Relaxed structures: AuCr2GaO4

Biaxial strain was applied to AuCr2GaO4 in the (001) plane. Positive strain is tensile. Indices refer to the conventional cell of the ordered crystal (C2/m). The atoms and the rest of the lattice relaxed, so that the only stress is the imposed one.

AuCr2GaO4 (C2/m), -2% biaxial strain in the (001) plane, spin-polarized, not the ground state, relaxed in PBEsol:
{"group": "C2/m", "cell": {"a": 12.376, "b": 2.869, "c": 5.103, "beta": 96.76}, "sites": [["Au", "2a", 0, 0, 0], ["Cr", "4i", 0.25, 0.5, 0.2524], ["Ga", "2d", 0, 0.5, 0.5], ["O", "4i", 0.1688, 0, 0.0561], ["O", "4i", 0.1692, 0.5, 0.5588]]}

AuCr2GaO4 (C2/m), -1% biaxial strain in the (001) plane, spin-polarized, not the ground state, relaxed in PBEsol:
{"group": "C2/m", "cell": {"a": 12.502, "b": 2.898, "c": 5.061, "beta": 97.3}, "sites": [["Au", "2a", 0, 0, 0], ["Cr", "4i", 0.25, 0.5, 0.2523], ["Ga", "2d", 0, 0.5, 0.5], ["O", "4i", 0.169, 0, 0.0559], ["O", "4i", 0.1696, 0.5, 0.5585]]}

AuCr2GaO4 (C2/m), +1% biaxial strain in the (001) plane, spin-polarized, not the ground state, relaxed in PBEsol:
{"group": "C2/m", "cell": {"a": 12.754, "b": 2.957, "c": 4.976, "beta": 98.17}, "sites": [["Au", "2a", 0, 0, 0], ["Cr", "4i", 0.2499, 0, 0.7479], ["Ga", "2d", 0, 0.5, 0.5], ["O", "4i", 0.1701, 0, 0.0564], ["O", "4i", 0.1703, 0.5, 0.5581]]}

AuCr2GaO4 (C2/m), +2% biaxial strain in the (001) plane, spin-polarized, not the ground state, relaxed in PBEsol:
{"group": "C2/m", "cell": {"a": 12.88, "b": 2.986, "c": 4.92, "beta": 98.29}, "sites": [["Au", "2a", 0, 0, 0], ["Cr", "4i", 0.2496, 0, 0.7482], ["Ga", "2d", 0, 0.5, 0.5], ["O", "4i", 0.1703, 0.5, 0.558], ["O", "4i", 0.172, 0, 0.0586]]}

AuCr2GaO4 (C2/m), +2% biaxial strain in the (001) plane, other dimensions held, spin-polarized, not the ground state, relaxed in PBEsol:
{"group": "C2/m", "cell": {"a": 12.881, "b": 2.986, "c": 5.022, "beta": 97.95}, "sites": [["Au", "2a", 0, 0, 0], ["Cr", "4i", 0.25, 0.5, 0.252], ["Ga", "2d", 0, 0.5, 0.5], ["O", "4i", 0.1713, 0, 0.0571], ["O", "4i", 0.1717, 0.5, 0.559]]}
